Relaxed structures: Sc3Al2N5

Films of Sc3Al2N5 with (100) faces were cut to different thicknesses. Each has the bulk's composition, and bare surfaces. Indices refer to the conventional cell of the ordered crystal (C2/m). On the cubic axes of the simpler crystal in which Al and Sc aren't told apart, (100) is of the type {211}. The in-plane lattice was held at the bulk's, and all atoms relaxed.

The (100) surface of Sc3Al2N5 (C2/m), 4.4 Å film, relaxed in PBEsol (VASP):
10
Lattice="7.4936 0 0 0 3.0481 0 0 0 16.6276" pbc="T T F"
N 7.44 1.524 6.67
Sc 1.102 0 7.08
Al 3.804 1.524 7.127
N 4.744 0 7.463
N 2.422 1.524 8.314
Sc 6.169 1.524 8.314
N 0.1 0 9.165
Sc 3.742 0 9.548
Al 1.039 1.524 9.501
N 4.897 1.524 9.957

The (100) surface of Sc3Al2N5 (C2/m), 8.8 Å film, relaxed in PBEsol (VASP):
20
Lattice="7.4936 0 0 0 3.0481 0 0 0 21.0456" pbc="T T F"
N 0.131 1.524 6.676
Al 3.934 1.524 6.927
Sc 1.206 0 7.322
N 4.86 0 7.258
Sc 6.349 1.524 8.12
N 2.592 1.524 8.188
Sc 3.685 0 9.241
N 0.006 0 9.275
Al 1.044 1.524 10.186
N 5.001 1.524 10.152
N 2.265 0 10.893
Al 6.222 0 10.86
Sc 3.58 1.524 11.805
N 7.26 1.524 11.771
Sc 0.917 0 12.926
N 4.674 0 12.858
Sc 6.06 1.524 13.724
N 2.405 1.524 13.787
Al 3.332 0 14.119
N 7.135 0 14.369

The (100) surface of Sc3Al2N5 (C2/m), 13.3 Å film, relaxed in PBEsol (VASP):
30
Lattice="7.4936 0 0 0 3.0481 0 0 0 25.4636" pbc="T T F"
N 0.113 1.524 6.677
Al 3.846 1.524 6.988
Sc 1.179 0 7.337
N 4.786 0 7.27
Sc 6.312 1.524 8.106
N 2.529 1.524 8.289
Sc 3.702 0 9.303
N 7.491 0 9.257
Al 1.093 1.524 10.077
N 5.014 1.524 10.13
N 2.299 0 10.91
Al 6.196 0 10.853
N 7.336 1.524 11.737
Sc 3.611 1.524 11.91
Sc 1.097 0 12.732
N 4.844 0 12.732
Sc 6.077 1.524 13.553
N 2.351 1.524 13.726
Al 3.492 0 14.61
N 7.389 0 14.553
N 4.673 1.524 15.333
Al 1.101 1.524 15.387
N 2.197 0 16.206
Sc 5.986 0 16.16
N 7.159 1.524 17.175
Sc 3.375 1.524 17.358
Sc 1.015 0 18.127
N 4.901 0 18.194
Al 5.842 1.524 18.476
N 2.081 1.524 18.787

The (100) surface of Sc3Al2N5 (C2/m), 17.7 Å film, relaxed in PBEsol (VASP):
40
Lattice="7.4936 0 0 0 3.0481 0 0 0 29.8816" pbc="T T F"
N 0.128 1.524 6.664
Al 3.86 1.524 6.979
Sc 1.195 0 7.322
N 4.801 0 7.261
Sc 6.329 1.524 8.091
N 2.544 1.524 8.279
N 0.009 0 9.242
Sc 3.714 0 9.297
Al 1.107 1.524 10.067
N 5.025 1.524 10.134
Al 6.221 0 10.837
N 2.304 0 10.895
N 7.333 1.524 11.726
Sc 3.622 1.524 11.904
Sc 1.091 0 12.72
N 4.808 0 12.785
Sc 6.084 1.524 13.599
N 2.361 1.524 13.713
Al 3.538 0 14.532
N 7.386 0 14.528
Al 1.078 1.524 15.349
N 4.723 1.524 15.354
N 2.255 0 16.168
Sc 6.025 0 16.282
N 7.302 1.524 17.096
Sc 3.525 1.524 17.161
Sc 0.994 0 17.978
N 4.776 0 18.156
N 2.312 1.524 18.987
Al 5.888 1.524 19.045
N 7.085 0 19.748
Al 3.509 0 19.815
Sc 0.902 1.524 20.585
N 4.607 1.524 20.64
N 2.072 0 21.603
Sc 5.781 0 21.791
Sc 3.421 1.524 22.559
N 7.308 1.524 22.621
Al 0.756 0 22.903
N 4.488 0 23.217
